MnFe6Ga6 (Immm)

The starting structure is a calculated one from the Alexandria database (agm006097646).

Method
The geometry is from r2SCAN (VASP, 500 eV cutoff) under symmetry constraints. Single-point runs followed with TM (VASP). Values from PBEsol (GPAW) and the machine-learned potential PET-OMat-S follow a separate relaxation.

Computing times, on virtual CPUs of a shared Intel Xeon server
Method | k-points | One run
r2SCAN (VASP) | 7×7×7 | not given
r2SCAN (GPAW) | 7×7×7 | 11 min on 8 CPUs
PBEsol (GPAW) | 7×7×7 | 4 min on 8 CPUs
TM (VASP) | 7×7×7 | not given
PET-OMat-S | n/a | under 1 s on 1 CPU
PBEsol+DMFT (w2dynamics) | 8×8×8 | not given
One run is the wall time to compute the 13-atom cell from scratch, at fixed geometry with those k-points, plus any analysis of its bands, orbitals and charges, which differs between methods. DMFT's k-points and times are for primitive cells, which can have fewer atoms, and one run covers its bands and all the iterations of its loop.

r2SCAN tends to overstate a metal's moments. The formation energy's elemental references include antiferromagnetic fcc Mn. TM is Tao and Mo's meta-GGA, which comes from an expansion of the density matrix. The density of states is a broadened average over interpolated bands, and can be 20% or more from the value at the Fermi level itself. The spins were started parallel, and another order may lie lower.

Structure
data_MnFe6Ga6
_symmetry_space_group_name_H-M 'Immm'
_symmetry_Int_Tables_number 71
_cell_length_a 4.951
_cell_length_b 8.412
_cell_length_c 8.555
_cell_angle_alpha 90
_cell_angle_beta 90
_cell_angle_gamma 90
loop_
_atom_site_label
_atom_site_fract_x
_atom_site_fract_y
_atom_site_fract_z
Mn1 0 0 0
Fe1 0.5 0.2464 0
Fe2 0.25 0.25 0.25
Ga1 0 0.3087 0
Ga2 0 0 0.3363
Ga3 0.5 0 0.17

Properties
Property | r2SCAN | PBEsol | PET-OMat-S | TM
Formation energy (eV/atom) | −0.159 | −0.172 | −0.148 | n/a
Spin moment per atom (μB) | 1.31 | 1.14 | n/a | 1.18
Volume per atom (Å³) | 13.70 | 13.30 | 13.79 | n/a
Bulk modulus (GPa) | n/a | n/a | 119 | n/a
Density of states within 0.4 eV of E_F (states/eV per atom) | 0.41 | 0.54 | n/a | 0.44

It has no band gap in r2SCAN, and the states at the Fermi level are mainly Fe d. Dynamical mean-field theory (PBEsol+DMFT in w2dynamics; U = 6.6 eV and J = 0.82 eV on Fe d; U = 6 eV and J = 0.76 eV on Mn d) describes the paramagnet at 600 K. Such results depend on U and J. The paramagnet is a metal whose carriers scatter off the localised d electrons of Mn, so no mass enhancement is given. It has unscreened d moments of up to 3.5 μB.

Stability
At 0 K, PET-OMat-S finds no imaginary vibration at the zone centre.